Relaxed structures: Li4NbFe3O12

In Li4NbFe3O12, one Fe atom in 6 (site 2 of 3) was replaced by Mn, Co or Ru. All runs used one cell of 40 atoms, in which the atoms and the lattice relaxed.

Li4NbFe3O12 (P2), spin-polarized, not the ground state, relaxed in r2SCAN:
{"group": "P2", "cell": {"a": 4.817, "b": 8.114, "c": 4.861, "beta": 91.3}, "sites": [["Fe", "1a", 0, 0.6005, 0], ["Fe", "1b", 0, 0.7799, 0.5], ["Fe", "1c", 0.5, 0.3002, 0], ["Li", "1a", 0, 0.0021, 0], ["Li", "1b", 0, 0.3987, 0.5], ["Li", "1c", 0.5, 0.8577, 0], ["Li", "1d", 0.5, 0.5016, 0.5], ["Nb", "1d", 0.5, 0.096, 0.5], ["O", "2e", 0.1951, 0.7711, 0.1853], ["O", "2e", 0.1973, 0.619, 0.6824], ["O", "2e", 0.2385, 0.94, 0.6461], ["O", "2e", 0.2514, 0.4562, 0.1479], ["O", "2e", 0.2896, 0.1343, 0.1579], ["O", "2e", 0.3041, 0.2904, 0.6833]]}

Li4NbFe3O12 (P2), spin-polarized, not the ground state, relaxed in r2SCAN+rVV10:
{"group": "P2", "cell": {"a": 4.783, "b": 8.095, "c": 4.848, "beta": 91.3}, "sites": [["Fe", "1a", 0, 0.6007, 0], ["Fe", "1b", 0, 0.7797, 0.5], ["Fe", "1c", 0.5, 0.3001, 0], ["Li", "1a", 0, 0, 0], ["Li", "1b", 0, 0.4, 0.5], ["Li", "1c", 0.5, 0.8621, 0], ["Li", "1d", 0.5, 0.5013, 0.5], ["Nb", "1d", 0.5, 0.0961, 0.5], ["O", "2e", 0.1974, 0.771, 0.1854], ["O", "2e", 0.1989, 0.6187, 0.6824], ["O", "2e", 0.2382, 0.9397, 0.6486], ["O", "2e", 0.2515, 0.4558, 0.1494], ["O", "2e", 0.288, 0.1337, 0.1575], ["O", "2e", 0.302, 0.2904, 0.6832]]}

Mn substituting for Fe (site 2 of 3) in Li4NbFe3O12 (P2), 1 in 6, spin-polarized, not the ground state, relaxed in r2SCAN:
40
Lattice="-4.7176 0 -4.897 4.9069 0 -4.8736 0 -8.124 0" pbc="T T T"
Fe 0.196 -3.201 -9.749
O -1.308 -5.766 -8.231
O -0.792 -3.116 -8.236
O -1.006 -0.466 -8.075
Nb 2.543 -7.353 -7.307
Li 0.142 -4.872 -7.328
Li 2.549 -4.052 -7.306
Mn 0.142 -1.781 -7.328
O 1.29 -0.466 -6.581
O 1.592 -5.766 -6.424
O 1.076 -3.116 -6.419
O 3.967 -1.879 -5.786
O -1.293 -7.048 -5.665
O 3.538 -7.024 -5.652
O -0.843 -1.861 -5.734
O -1.099 -4.437 -5.607
O 3.712 -4.433 -5.588
Li -4.715 -8.107 -4.897
Li 0.092 -8.107 -4.885
Fe -2.311 -5.7 -4.891
Fe 2.501 -5.687 -4.879
Fe 0.088 -3.201 -4.907
Li -2.311 -1.102 -4.891
Li 2.501 -1.12 -4.879
O -3.524 -4.437 -4.176
O 1.289 -4.433 -4.171
O -3.33 -7.048 -4.117
O 1.463 -7.024 -4.107
O -3.78 -1.861 -4.048
O 1.034 -1.879 -3.973
O -1.402 -5.763 -3.351
O -0.877 -3.103 -3.328
O -1.077 -0.49 -3.145
Nb 2.459 -7.353 -2.451
Li 2.452 -4.052 -2.453
Li 0.047 -4.887 -2.443
Fe 0.047 -1.803 -2.443
O 1.172 -0.49 -1.741
O 0.972 -3.103 -1.557
O 1.496 -5.763 -1.534

Mn substituting for Fe (site 2 of 3) in Li4NbFe3O12 (P2), 1 in 6, spin-polarized, not the ground state, relaxed in PBEsol:
40
Lattice="-4.7222 0 -4.8351 4.9464 0 -4.8453 0 -8.1215 0" pbc="T T T"
Li 0.221 -8.092 -9.67
O -0.763 -3.107 -8.16
O -1.291 -5.752 -8.14
O -0.997 -0.482 -7.957
Li 0.168 -4.885 -7.26
Li 2.585 -4.042 -7.254
Mn 0.168 -1.793 -7.26
O 1.334 -0.482 -6.564
O 1.627 -5.752 -6.38
O 1.1 -3.107 -6.361
O 4.039 -1.865 -5.74
O -0.779 -1.837 -5.717
O -1.275 -7.025 -5.608
O 3.574 -7.004 -5.604
O -1.095 -4.419 -5.558
O 3.759 -4.413 -5.561
Li 0.115 -8.092 -4.85
Fe -2.305 -5.689 -4.838
Fe 2.529 -5.683 -4.843
Fe -4.712 -3.269 -4.83
Fe 0.102 -3.269 -4.845
Li -2.305 -1.156 -4.838
Li 2.529 -1.225 -4.843
O -3.336 -7.025 -4.068
O 1.484 -7.004 -4.082
O -3.515 -4.419 -4.117
O 1.299 -4.413 -4.124
O -3.831 -1.837 -3.958
O 1.019 -1.865 -3.945
O -1.391 -5.758 -3.305
O -0.881 -3.097 -3.301
O -1.081 -0.487 -3.116
Nb -2.354 -7.348 -2.413
Nb 2.466 -7.348 -2.427
Li 0.056 -4.888 -2.42
Li 2.474 -4.042 -2.431
Fe 0.056 -1.793 -2.42
O 1.193 -0.487 -1.724
O 1.503 -5.758 -1.535
O 0.993 -3.097 -1.54

Mn substituting for Fe (site 2 of 3) in Li4NbFe3O12 (P2), 1 in 6, spin-polarized, not the ground state, relaxed in r2SCAN+rVV10:
40
Lattice="-4.682 0 -4.8832 4.871 0 -4.861 0 -8.1048 0" pbc="T T T"
Fe 0.194 -3.193 -9.724
O -1.287 -5.752 -8.209
O -0.794 -3.112 -8.215
O -0.994 -0.467 -8.066
Nb 2.523 -7.334 -7.288
Li 0.142 -4.851 -7.308
Li 2.531 -4.048 -7.286
Mn 0.142 -1.778 -7.308
O 1.278 -0.467 -6.55
O 1.571 -5.752 -6.408
O 1.077 -3.112 -6.401
O 3.929 -1.874 -5.771
O -0.848 -1.859 -5.719
O -1.274 -7.036 -5.647
O 3.521 -7.011 -5.637
O -1.092 -4.429 -5.599
O 3.686 -4.425 -5.581
Li 0.092 -8.103 -4.868
Fe -2.294 -5.685 -4.878
Fe 2.483 -5.673 -4.867
Fe 0.089 -3.193 -4.893
Li -2.294 -1.067 -4.878
Li 2.483 -1.088 -4.867
O -3.495 -4.429 -4.157
O 1.28 -4.425 -4.152
O -3.313 -7.036 -4.108
O 1.445 -7.011 -4.096
O -3.74 -1.859 -4.036
O 1.037 -1.874 -3.962
O -1.382 -5.749 -3.341
O -0.878 -3.098 -3.319
O -1.068 -0.491 -3.148
Nb 2.443 -7.334 -2.445
Li 0.047 -4.865 -2.436
Li 2.434 -4.048 -2.447
Fe 0.047 -1.8 -2.436
O 1.162 -0.491 -1.724
O 0.973 -3.098 -1.553
O 1.476 -5.749 -1.532
Li 0.003 -8.103 -0.004

Co substituting for Fe (site 2 of 3) in Li4NbFe3O12 (P2), 1 in 6, spin-polarized, not the ground state, relaxed in r2SCAN:
40
Lattice="-4.7211 0 -4.8534 4.924 0 -4.8432 0 -8.1267 0" pbc="T T T"
O -1.292 -5.766 -8.169
O -0.785 -3.118 -8.176
O -0.993 -0.487 -7.997
Nb -2.231 -7.366 -7.275
Nb 2.536 -7.366 -7.27
Li 0.152 -4.873 -7.272
Co 0.152 -1.807 -7.272
O 1.298 -0.487 -6.548
O 1.596 -5.766 -6.376
O 1.089 -3.118 -6.369
O -0.815 -1.883 -5.784
O 4.013 -1.844 -5.726
O -1.271 -7.029 -5.616
O 3.544 -7.018 -5.619
O -1.096 -4.413 -5.572
O 3.733 -4.415 -5.573
Li 4.908 -8.071 -4.852
Fe -2.31 -5.679 -4.851
Li -2.31 -1.17 -4.851
Li 0.117 -8.071 -4.84
Fe 2.513 -5.706 -4.846
Fe 0.135 -3.261 -4.846
Fe 4.891 -3.261 -4.846
Li 2.513 -1.172 -4.846
O -3.349 -7.029 -4.086
O 1.482 -7.018 -4.073
O -3.523 -4.413 -4.129
O 1.293 -4.415 -4.118
O 1.012 -1.844 -3.965
O -3.804 -1.883 -3.918
O -1.406 -5.76 -3.317
O -0.883 -3.082 -3.307
O -1.087 -0.48 -3.138
Li 0.051 -4.909 -2.424
Li -2.354 -4.058 -2.429
Li 2.456 -4.058 -2.42
Fe 0.051 -1.787 -2.424
O 1.188 -0.48 -1.71
O 1.508 -5.76 -1.532
O 0.984 -3.082 -1.541

Co substituting for Fe (site 2 of 3) in Li4NbFe3O12 (P2), 1 in 6, spin-polarized, not the ground state, relaxed in PBEsol:
40
Lattice="-4.7424 0 -4.8577 4.9281 0 -4.8299 0 -8.0849 0" pbc="T T T"
O -1.314 -5.731 -8.162
O -0.792 -3.097 -8.16
O -1.005 -0.491 -7.974
Nb -2.258 -7.322 -7.273
Nb 2.537 -7.322 -7.258
Li 0.139 -4.87 -7.266
Co 0.139 -1.8 -7.266
O 1.284 -0.491 -6.558
O 1.592 -5.731 -6.369
O 1.07 -3.097 -6.372
O -0.824 -1.878 -5.751
O 4.006 -1.839 -5.715
O -1.287 -6.999 -5.617
O 3.536 -6.998 -5.607
O -1.114 -4.395 -5.564
O 3.723 -4.396 -5.555
Fe -2.325 -5.648 -4.851
Li -2.325 -1.135 -4.851
Li 0.103 -8.034 -4.837
Li 4.918 -8.034 -4.836
Fe 2.51 -5.666 -4.837
Fe 0.118 -3.236 -4.836
Fe 4.903 -3.236 -4.838
Li 2.51 -1.119 -4.837
O -3.362 -6.999 -4.085
O 1.485 -6.998 -4.067
O -3.535 -4.395 -4.137
O 1.298 -4.396 -4.119
O -3.826 -1.878 -3.951
O 1.015 -1.839 -3.958
O -1.415 -5.731 -3.316
O -0.883 -3.077 -3.302
O -1.094 -0.482 -3.131
Li 0.046 -4.887 -2.422
Li -2.365 -4.028 -2.431
Li 2.458 -4.028 -2.413
Fe 0.046 -1.774 -2.422
O 1.187 -0.482 -1.713
O 1.508 -5.731 -1.528
O 0.976 -3.077 -1.542

Co substituting for Fe (site 2 of 3) in Li4NbFe3O12 (P2), 1 in 6, spin-polarized, not the ground state, relaxed in r2SCAN+rVV10:
40
Lattice="-4.6864 0 -4.8404 4.8886 0 -4.831 0 -8.1079 0" pbc="T T T"
O -0.787 -3.111 -8.155
O -1.272 -5.752 -8.147
O -0.983 -0.488 -7.987
Nb -2.215 -7.347 -7.256
Nb 2.518 -7.347 -7.251
Li 0.152 -4.853 -7.254
Co 0.152 -1.804 -7.254
O 1.286 -0.488 -6.52
O 1.575 -5.752 -6.36
O 1.09 -3.111 -6.352
O -0.819 -1.878 -5.768
O 3.974 -1.841 -5.712
O -1.253 -7.016 -5.599
O 3.526 -7.006 -5.603
O -1.088 -4.405 -5.564
O 3.704 -4.409 -5.566
Li 0.117 -8.07 -4.828
Li 4.873 -8.07 -4.839
Fe -2.293 -5.666 -4.838
Fe 2.495 -5.693 -4.833
Fe 0.135 -3.251 -4.833
Fe 4.855 -3.251 -4.833
Li -2.293 -1.137 -4.838
Li 2.495 -1.136 -4.833
O -3.332 -7.016 -4.077
O 1.464 -7.006 -4.064
O -3.497 -4.405 -4.112
O 1.286 -4.409 -4.101
O 1.016 -1.841 -3.954
O -3.767 -1.878 -3.908
O -1.386 -5.747 -3.307
O -0.883 -3.079 -3.3
O -1.077 -0.482 -3.143
Li 0.051 -4.885 -2.418
Li -2.337 -4.054 -2.423
Li 2.438 -4.054 -2.413
Fe 0.051 -1.784 -2.418
O 1.178 -0.482 -1.693
O 1.488 -5.747 -1.529
O 0.984 -3.079 -1.536

Ru substituting for Fe (site 2 of 3) in Li4NbFe3O12 (P2), 1 in 6, spin-polarized, not the ground state, relaxed in r2SCAN:
40
Lattice="-4.7456 0 -4.9289 4.9007 0 -4.8705 0 -8.1753 0" pbc="T T T"
O -1.354 -5.8 -8.27
O -0.844 -3.172 -8.296
O -1.056 -0.434 -8.125
Li 0.116 -4.963 -7.35
Li 2.53 -4.107 -7.322
Ru 0.116 -1.791 -7.35
O 1.289 -0.434 -6.574
O 1.587 -5.8 -6.429
O 1.077 -3.172 -6.403
O 3.972 -1.891 -5.787
O -1.325 -7.097 -5.703
O 3.527 -7.059 -5.658
O -0.884 -1.884 -5.72
O -1.13 -4.46 -5.625
O 3.722 -4.466 -5.62
Li 0.071 -8.114 -4.881
Fe -2.334 -5.709 -4.914
Fe 2.489 -5.733 -4.885
Fe 0.079 -3.287 -4.864
Li 2.489 -1.117 -4.885
Li -2.334 -1.041 -4.914
O -3.538 -4.46 -4.204
O 1.256 -4.466 -4.151
O -3.343 -7.097 -4.126
O 1.451 -7.059 -4.112
O -3.784 -1.884 -4.108
O 1.006 -1.891 -3.983
O -1.404 -5.798 -3.377
O -0.896 -3.128 -3.318
O -1.091 -0.49 -3.144
Nb -2.336 -7.36 -2.473
Nb 2.413 -7.36 -2.426
Li 0.039 -4.913 -2.45
Li 2.448 -4.107 -2.449
Fe 0.039 -1.816 -2.45
O 1.168 -0.49 -1.755
O 0.973 -3.128 -1.582
O 1.481 -5.798 -1.522
Li 0.006 -8.114 -0.019
Fe -0.002 -3.287 -0.036

Ru substituting for Fe (site 2 of 3) in Li4NbFe3O12 (P2), 1 in 6, spin-polarized, not the ground state, relaxed in PBEsol (doubtful):
40
Lattice="-4.755 0 -4.9259 4.9099 0 -4.8671 0 -8.1421 0" pbc="T T T"
O -1.365 -5.776 -8.259
O -0.811 -3.119 -8.311
O -1.07 -0.443 -8.037
Li 0.116 -5.006 -7.345
Li 2.53 -4.062 -7.312
Ru 0.116 -1.761 -7.345
O 1.302 -0.443 -6.653
O 1.597 -5.776 -6.43
O 1.043 -3.119 -6.379
O 3.967 -1.896 -5.798
O -1.332 -7.074 -5.703
O -0.856 -1.916 -5.729
O 3.513 -7.074 -5.643
O -1.142 -4.465 -5.622
O 3.719 -4.467 -5.614
Li 0.051 -8.047 -4.857
Fe -2.339 -5.654 -4.911
Fe 2.494 -5.722 -4.882
Li -2.339 -1.064 -4.911
Li 2.494 -1.056 -4.882
Fe 0.091 -3.291 -4.839
O -3.535 -4.465 -4.2
O -3.346 -7.074 -4.12
O 1.474 -7.074 -4.12
O 1.269 -4.467 -4.15
O -3.822 -1.916 -4.093
O 1.02 -1.896 -3.966
O -1.38 -5.767 -3.378
O -0.898 -3.116 -3.323
O -1.085 -0.495 -3.161
Nb -2.294 -7.296 -2.507
Li 2.457 -4.062 -2.452
Nb 2.372 -7.296 -2.39
Li 0.039 -4.848 -2.448
Fe 0.039 -1.801 -2.448
O 1.163 -0.495 -1.736
O 0.975 -3.116 -1.573
O 1.457 -5.767 -1.518
Fe -0.014 -3.291 -0.057
Li 0.027 -8.047 -0.039

Ru substituting for Fe (site 2 of 3) in Li4NbFe3O12 (P2), 1 in 6, spin-polarized, not the ground state, relaxed in r2SCAN+rVV10:
40
Lattice="-4.7082 0 -4.9133 4.8663 0 -4.8592 0 -8.159 0" pbc="T T T"
O -0.844 -3.168 -8.273
O -1.328 -5.791 -8.246
O -1.045 -0.435 -8.117
Li 0.119 -4.941 -7.329
Li 2.516 -4.101 -7.307
Ru 0.119 -1.788 -7.329
O 1.282 -0.435 -6.542
O 1.565 -5.791 -6.413
O 1.081 -3.168 -6.385
O 3.935 -1.887 -5.773
O -1.305 -7.087 -5.684
O -0.886 -1.88 -5.704
O 3.513 -7.046 -5.644
O -1.12 -4.453 -5.616
O 3.694 -4.459 -5.613
Li 0.072 -8.117 -4.862
Fe -2.315 -5.701 -4.9
Fe 2.473 -5.719 -4.873
Fe 0.08 -3.279 -4.851
Li 2.473 -1.096 -4.873
Li -2.315 -1.007 -4.9
O -3.509 -4.453 -4.184
O -3.324 -7.087 -4.115
O 1.432 -7.046 -4.102
O 1.252 -4.459 -4.133
O -3.743 -1.88 -4.096
O 1.01 -1.887 -3.973
O -1.382 -5.785 -3.365
O -0.896 -3.124 -3.309
O -1.08 -0.492 -3.147
Nb -2.317 -7.343 -2.462
Nb 2.396 -7.343 -2.424
Li 0.04 -4.895 -2.443
Li 2.43 -4.101 -2.438
Fe 0.04 -1.813 -2.443
O 1.159 -0.492 -1.739
O 0.975 -3.124 -1.577
O 1.462 -5.785 -1.521
Li 0.007 -8.117 -0.025
Fe -0.001 -3.279 -0.035
